Relaxed structures: Pb2ZrSnO6

In Pb2ZrSnO6, every Sn atom was replaced by Nb, Ru or Hf. Each began in the structure of Pb2ZrSnO6, and the atoms and the lattice relaxed within its symmetry.

Pb2ZrNbO6 (R3m), relaxed in PBE (VASP):
{"group": "R3m", "cell": {"a": 5.845, "c": 14.517}, "sites": [["Nb", "3a", 0, 0, 0.494], ["O", "9b", 0.0135, 0.5067, 0.2484], ["O", "9b", 0.1667, 0.3334, 0.0853], ["Pb", "3a", 0, 0, 0.2223], ["Pb", "3a", 0, 0, 0.7219], ["Zr", "3a", 0, 0, 0.9931]]}

Pb2ZrRuO6 (R3m), held on the lattice of Pb2ZrSnO6, spin-polarized, relaxed in PBE (VASP):
{"group": "R3m", "cell": {"a": 5.888, "c": 14.671}, "sites": [["O", "9b", 0.0006, 0.5003, 0.7545], ["O", "9b", 0.0142, 0.5071, 0.2494], ["Pb", "3a", 0, 0, 0.2148], ["Pb", "3a", 0, 0, 0.718], ["Ru", "3a", 0, 0, 0.4966], ["Zr", "3a", 0, 0, 0.991]]}
